Relaxed structures: NbGa

Films of NbGa were cut with (001), (110) or (101) faces. Each has the bulk's composition, and bare surfaces. The in-plane lattice was held at the bulk's, and all atoms relaxed.

The (001) surface of NbGa (I41/amd), 14.8 Å film, relaxed in r2SCAN:
12
Lattice="3.6537 0 0 0 3.6537 0 0 0 25.8608" pbc="T T F"
Ga 1.827 1.827 6.775
Nb 0 0 6.958
Ga 0 1.827 8.871
Nb 1.827 0 9.418
Nb 0 1.827 11.519
Ga 1.827 0 12.091
Ga 1.827 1.827 13.77
Nb 0 0 14.342
Nb 1.827 1.827 16.443
Ga 0 0 16.99
Nb 0 1.827 18.903
Ga 1.827 0 19.085

The (001) surface of NbGa (I41/amd), 14.8 Å film, relaxed in PBEsol:
12
Lattice="3.6309 0 0 0 3.6309 0 0 0 25.8608" pbc="T T F"
Ga 1.815 1.815 6.776
Nb 0 0 6.981
Ga 0 1.815 8.878
Nb 1.815 0 9.448
Nb 0 1.815 11.501
Ga 1.815 0 12.099
Ga 1.815 1.815 13.762
Nb 0 0 14.36
Nb 1.815 1.815 16.413
Ga 0 0 16.983
Nb 0 1.815 18.879
Ga 1.815 0 19.085

The (110) surface of NbGa (I41/amd), 7.7 Å film, relaxed in r2SCAN:
24
Lattice="5.1672 0 0 -2.5836 9.9024 0 0 0 19.4188" pbc="T T F"
Ga 2.319 3.178 6.429
Ga 0.265 6.724 6.429
Nb -0.137 4.163 6.723
Nb 2.721 5.739 6.723
Ga 3.95 1.58 7.359
Ga -1.367 8.323 7.359
Nb 1.342 0.976 7.892
Nb 1.241 8.927 7.892
Ga -0.145 3.127 9.064
Nb 2.494 4.093 9.11
Nb 0.09 5.809 9.11
Ga 2.728 6.776 9.064
Nb 3.965 0.858 10.308
Nb -1.382 9.045 10.308
Ga 1.436 1.824 10.355
Ga 1.147 8.078 10.355
Nb -0.051 3.975 11.527
Nb 2.634 5.927 11.527
Ga 2.509 3.372 12.059
Ga 0.075 6.531 12.059
Nb 1.429 0.788 12.696
Nb 1.154 9.115 12.696
Ga 4.14 1.773 12.99
Ga -1.557 8.129 12.99

The (110) surface of NbGa (I41/amd), 7.7 Å film, relaxed in PBEsol:
24
Lattice="5.1348 0 0 -2.5674 9.843 0 0 0 19.4188" pbc="T T F"
Ga 2.281 3.152 6.45
Ga 0.286 6.691 6.45
Nb -0.154 4.144 6.744
Nb 2.721 5.699 6.744
Ga 3.929 1.563 7.358
Ga -1.362 8.28 7.358
Nb 1.336 0.966 7.912
Nb 1.232 8.877 7.912
Ga -0.15 3.106 9.067
Nb 2.476 4.07 9.113
Nb 0.092 5.773 9.113
Ga 2.718 6.737 9.067
Nb 3.943 0.852 10.305
Nb -1.375 8.991 10.305
Ga 1.434 1.816 10.351
Ga 1.133 8.027 10.351
Nb -0.052 3.955 11.507
Nb 2.62 5.888 11.507
Ga 2.489 3.358 12.06
Ga 0.078 6.485 12.06
Nb 1.438 0.777 12.675
Nb 1.13 9.065 12.675
Ga 4.138 1.769 12.969
Ga -1.57 8.074 12.969

The (101) surface of NbGa (I41/amd), 10.7 Å film, relaxed in r2SCAN:
24
Lattice="3.6537 0 0 -1.8269 10.0695 0 0 0 23.1651" pbc="T T F"
Ga 1.827 6.578 6.69
Nb 1.827 3.921 6.912
Ga 1.827 1.079 7.457
Nb 0 8.55 7.614
Ga 0 2.543 8.233
Nb 0 5.226 8.546
Ga 1.827 7.411 9.057
Nb 1.827 10.034 9.427
Nb 1.827 2.951 10.132
Ga 1.827 5.533 10.529
Nb 0 7.82 10.99
Ga 1.827 0.354 11.344
Ga 0 1.865 11.821
Nb 0 4.469 12.175
Ga 1.827 6.755 12.636
Nb 1.827 9.337 13.033
Nb 1.827 2.254 13.738
Ga 1.827 4.878 14.108
Nb 0 7.062 14.619
Ga 0 9.746 14.932
Nb 0 3.738 15.551
Ga 0 1.14 15.709
Nb 1.827 8.367 16.253
Ga 1.827 5.711 16.475

The (101) surface of NbGa (I41/amd), 10.7 Å film, relaxed in PBEsol:
24
Lattice="3.6309 0 0 -1.8154 10.009 0 0 0 23.1651" pbc="T T F"
Ga 1.815 6.535 6.707
Nb 1.815 3.885 6.952
Ga 1.815 1.065 7.448
Nb 0 8.491 7.642
Ga 0 2.519 8.27
Nb 0 5.188 8.566
Ga 1.815 7.356 9.07
Nb 1.815 9.969 9.434
Nb 1.815 2.925 10.144
Ga 1.815 5.488 10.537
Nb 0 7.77 10.984
Ga 1.815 0.346 11.337
Ga 0 1.859 11.828
Nb 0 4.445 12.181
Ga 1.815 6.727 12.628
Nb 1.815 9.29 13.021
Nb 1.815 2.246 13.731
Ga 1.815 4.858 14.095
Nb 0 7.027 14.599
Ga 0 9.696 14.895
Nb 0 3.724 15.523
Ga 0 1.14 15.717
Nb 1.815 8.33 16.213
Ga 1.815 5.679 16.458
